Relaxed structures: Mg5Cu4Zn

Films of Mg5Cu4Zn were cut with (110) or (101) faces. Each has the bulk's composition, and bare surfaces. Indices refer to the conventional cell of the ordered crystal (P4/mmm). On the cubic axes of the simpler crystal in which Cu and Zn aren't told apart, (110) is of the type {110} and (101) is of the type {510}. The in-plane lattice was held at the bulk's, and all atoms relaxed.

Mg5Cu4Zn (P4/mmm), relaxed in PBEsol (VASP):
{"group": "P4/mmm", "cell": {"a": 3.116, "c": 15.944}, "sites": [["Cu", "2h", 0.5, 0.5, 0.0977], ["Cu", "2h", 0.5, 0.5, 0.2926], ["Mg", "1a", 0, 0, 0], ["Mg", "2g", 0, 0, 0.1954], ["Mg", "2g", 0, 0, 0.3903], ["Zn", "1d", 0.5, 0.5, 0.5]]}

The (110) surface of Mg5Cu4Zn (P4/mmm), 8.8 Å film, relaxed in r2SCAN (VASP):
40
Lattice="15.9175 0 0 0 4.4173 0 0 0 19.6095" pbc="T T F"
Mg 6.29 2.209 6.032
Mg 9.627 2.209 6.032
Mg 3.175 2.209 6.329
Mg 12.743 2.209 6.329
Mg 0 2.209 6.429
Zn 7.959 0 6.455
Cu 4.808 0 6.698
Cu 11.109 0 6.698
Cu 1.618 0 6.813
Cu 14.3 0 6.813
Cu 4.886 2.209 8.336
Zn 7.959 2.209 8.291
Cu 11.032 2.209 8.336
Cu 1.646 2.209 8.515
Cu 14.271 2.209 8.515
Mg 0 0 8.83
Mg 3.275 0 8.818
Mg 6.36 0 8.805
Mg 9.557 0 8.805
Mg 12.643 0 8.818
Mg 0 2.209 10.779
Mg 3.275 2.209 10.791
Mg 6.36 2.209 10.805
Mg 9.557 2.209 10.805
Mg 12.643 2.209 10.791
Cu 1.646 0 11.095
Cu 14.271 0 11.095
Cu 4.886 0 11.274
Zn 7.959 0 11.318
Cu 11.032 0 11.274
Cu 1.618 2.209 12.797
Cu 14.3 2.209 12.797
Cu 4.808 2.209 12.912
Cu 11.109 2.209 12.912
Mg 0 0 13.18
Zn 7.959 2.209 13.155
Mg 3.175 0 13.281
Mg 12.743 0 13.281
Mg 6.29 0 13.577
Mg 9.627 0 13.577

The (110) surface of Mg5Cu4Zn (P4/mmm), 8.8 Å film, relaxed in PBEsol (VASP):
40
Lattice="15.9436 0 0 0 4.406 0 0 0 19.6095" pbc="T T F"
Mg 6.299 2.203 6.021
Mg 9.644 2.203 6.021
Mg 3.182 2.203 6.317
Mg 12.761 2.203 6.317
Mg 0 2.203 6.424
Zn 7.972 0 6.469
Cu 4.821 0 6.714
Cu 11.122 0 6.714
Cu 1.625 0 6.829
Cu 14.319 0 6.829
Cu 4.898 2.203 8.324
Zn 7.972 2.203 8.281
Cu 11.046 2.203 8.324
Cu 1.657 2.203 8.497
Cu 14.287 2.203 8.497
Mg 0 0 8.839
Mg 3.284 0 8.827
Mg 6.372 0 8.813
Mg 9.571 0 8.813
Mg 12.66 0 8.827
Mg 0 2.203 10.77
Mg 3.284 2.203 10.782
Mg 6.372 2.203 10.797
Mg 9.571 2.203 10.797
Mg 12.66 2.203 10.782
Cu 1.657 0 11.113
Cu 14.287 0 11.113
Cu 4.898 0 11.285
Zn 7.972 0 11.328
Cu 11.046 0 11.285
Cu 1.625 2.203 12.781
Cu 14.319 2.203 12.781
Cu 4.821 2.203 12.896
Cu 11.122 2.203 12.896
Zn 7.972 2.203 13.14
Mg 0 0 13.186
Mg 3.182 0 13.292
Mg 12.761 0 13.292
Mg 6.299 0 13.588
Mg 9.644 0 13.588

The (101) surface of Mg5Cu4Zn (P4/mmm), 9.2 Å film, relaxed in r2SCAN (VASP):
30
Lattice="16.2211 0 0 0 3.1235 0 0 0 21.5764" pbc="T T F"
Mg 9.33 0 6.42
Cu 1.703 1.562 6.888
Zn 7.026 1.562 7.071
Mg 12.547 0 7.154
Cu 4.26 1.562 7.186
Mg 15.772 0 7.581
Cu 10.663 1.562 8.242
Mg 2.64 0 8.66
Cu 13.927 1.562 8.837
Mg 5.567 0 8.893
Mg 8.706 0 9.29
Cu 0.593 1.562 9.522
Mg 11.978 0 10.086
Cu 3.927 1.562 10.498
Mg 15.027 0 10.788
Zn 6.917 1.562 10.788
Cu 9.907 1.562 11.078
Mg 1.855 0 11.49
Cu 13.241 1.562 12.054
Mg 5.127 0 12.286
Mg 8.266 0 12.684
Cu 16.128 1.562 12.739
Mg 11.193 0 12.917
Cu 3.17 1.562 13.334
Mg 14.283 0 13.996
Mg 1.287 0 14.422
Cu 9.574 1.562 14.39
Zn 6.808 1.562 14.506
Cu 12.131 1.562 14.688
Mg 4.504 0 15.157

The (101) surface of Mg5Cu4Zn (P4/mmm), 9.2 Å film, relaxed in PBEsol (VASP):
30
Lattice="16.2451 0 0 0 3.1155 0 0 0 21.5764" pbc="T T F"
Mg 9.321 0 6.429
Cu 1.695 1.558 6.928
Zn 6.981 1.558 7.064
Mg 12.543 0 7.163
Cu 4.254 1.558 7.206
Mg 15.777 0 7.549
Cu 10.654 1.558 8.283
Mg 2.649 0 8.691
Cu 13.963 1.558 8.836
Mg 5.556 0 8.92
Mg 8.682 0 9.277
Cu 0.574 1.558 9.482
Mg 12.027 0 10.09
Cu 3.917 1.558 10.549
Mg 15.05 0 10.788
Zn 6.927 1.558 10.788
Cu 9.937 1.558 11.027
Mg 1.827 0 11.486
Cu 13.28 1.558 12.094
Mg 5.172 0 12.299
Mg 8.298 0 12.656
Cu 16.136 1.558 12.741
Mg 11.205 0 12.885
Cu 3.2 1.558 13.293
Mg 14.322 0 14.027
Mg 1.311 0 14.414
Cu 9.6 1.558 14.37
Zn 6.873 1.558 14.512
Cu 12.159 1.558 14.648
Mg 4.533 0 15.147
